Relaxed structures: UAu2

Biaxial strain was applied to UAu2 in the (001) plane. Positive strain is tensile. The atoms and the rest of the lattice relaxed, so that the only stress is the imposed one.

UAu2 (Cmmm), spin-polarized, relaxed in PBEsol:
{"group": "Cmmm", "cell": {"a": 4.807, "b": 8.309, "c": 2.926}, "sites": [["Au", "4j", 0, 0.3333, 0.5], ["U", "2a", 0, 0, 0]]}

UAu2 (Cmmm), spin-polarized, relaxed in LDA:
{"group": "Cmmm", "cell": {"a": 4.766, "b": 8.242, "c": 2.9}, "sites": [["Au", "4j", 0, 0.3333, 0.5], ["U", "2a", 0, 0, 0]]}

UAu2 (Cmmm), +1% biaxial strain in the (001) plane, spin-polarized, relaxed in PBEsol:
{"group": "Cmmm", "cell": {"a": 4.855, "b": 8.392, "c": 2.902}, "sites": [["Au", "4j", 0, 0.3333, 0.5], ["U", "2a", 0, 0, 0]]}

UAu2 (Cmmm), +1% biaxial strain in the (001) plane, spin-polarized, relaxed in LDA:
{"group": "Cmmm", "cell": {"a": 4.814, "b": 8.324, "c": 2.876}, "sites": [["Au", "4j", 0, 0.3333, 0.5], ["U", "2a", 0, 0, 0]]}

UAu2 (Cmmm), +2% biaxial strain in the (001) plane, spin-polarized, relaxed in PBEsol:
{"group": "Cmmm", "cell": {"a": 4.903, "b": 8.475, "c": 2.88}, "sites": [["Au", "4j", 0, 0.3334, 0.5], ["U", "2a", 0, 0, 0]]}

UAu2 (Cmmm), +2% biaxial strain in the (001) plane, spin-polarized, relaxed in LDA:
{"group": "Cmmm", "cell": {"a": 4.862, "b": 8.407, "c": 2.854}, "sites": [["Au", "4j", 0, "1/3", 0.5], ["U", "2a", 0, 0, 0]]}

UAu2 (Cmmm), +3% biaxial strain in the (001) plane, spin-polarized, relaxed in PBEsol:
{"group": "Cmmm", "cell": {"a": 4.951, "b": 8.558, "c": 2.859}, "sites": [["Au", "4j", 0, 0.3334, 0.5], ["U", "2a", 0, 0, 0]]}

UAu2 (Cmmm), +3% biaxial strain in the (001) plane, spin-polarized, relaxed in LDA:
{"group": "Cmmm", "cell": {"a": 4.909, "b": 8.489, "c": 2.834}, "sites": [["Au", "4j", 0, 0.3333, 0.5], ["U", "2a", 0, 0, 0]]}

UAu2 (Cmmm), +3% biaxial strain in the (001) plane, other dimensions held, spin-polarized, relaxed in PBEsol:
{"group": "Cmmm", "cell": {"a": 4.951, "b": 8.558, "c": 2.926}, "sites": [["Au", "4j", 0, 0.3334, 0.5], ["U", "2a", 0, 0, 0]]}

UAu2 (Cmmm), +3% biaxial strain in the (001) plane, other dimensions held, spin-polarized, relaxed in LDA:
{"group": "Cmmm", "cell": {"a": 4.909, "b": 8.489, "c": 2.9}, "sites": [["Au", "4j", 0, 0.3334, 0.5], ["U", "2a", 0, 0, 0]]}
